Computed properties of TaNi3AlGa (Pmma)

This crystal was built from TaNi3Al2 (P4/mmm) by making a 1 + 1 superlattice of Al and Ga (100) planes, then rearranging the Ga and Al atoms into a pattern of space group Pmma.

VASP relaxed the cell in r2SCAN, with PBE PAW potentials (Al, Ni, Ga_d, Ta_pv), a 450 eV cutoff, Gaussian smearing of 0.1 eV. A copy was also relaxed with the machine-learned potential MACE-MPA-0.

Computing times, on virtual CPUs of a shared Intel Xeon server
Method | k-points | One run
r2SCAN (VASP) | 16×9×5 | not given
r2SCAN (GPAW) | 16×9×5 | 17 min on 8 CPUs
MACE-MPA-0 | n/a | under 1 s on 1 CPU
One run is the wall time to compute the 12-atom cell from scratch, at fixed geometry with those k-points, plus any analysis of its bands, orbitals and charges, which differs between methods.

The properties listed below are for a state with no moment on Ni. The density of states is a broadened average over interpolated bands, and can be 20% or more from the value at the Fermi level itself.

The crystal is orthorhombic, Pmma (No. 51), with a = 5.639 Å, b = 2.859 Å, c = 9.330 Å. Its sites are Ga 2e (1/4, 0, 0.344); Al 2e (1/4, 0, 0.658); Ni 2d (0, 1/2, 1/2), 4j (0.000, 1/2, 0.194); Ta 2e (3/4, 0, 0.002).

At 0 K, MACE-MPA-0 finds no imaginary vibration in a supercell of 24 atoms.

Method | Formation energy (eV/atom) | Volume per atom (Å³) | Bulk modulus (GPa) | Density of states within 0.4 eV of E_F (states/eV per atom)
r2SCAN | −0.426 | 12.53 | n/a | 0.65
MACE-MPA-0 | −0.427 | 12.87 | 177 | n/a

It has no band gap in r2SCAN, and the states at the Fermi level are mainly Ni d and Ta d.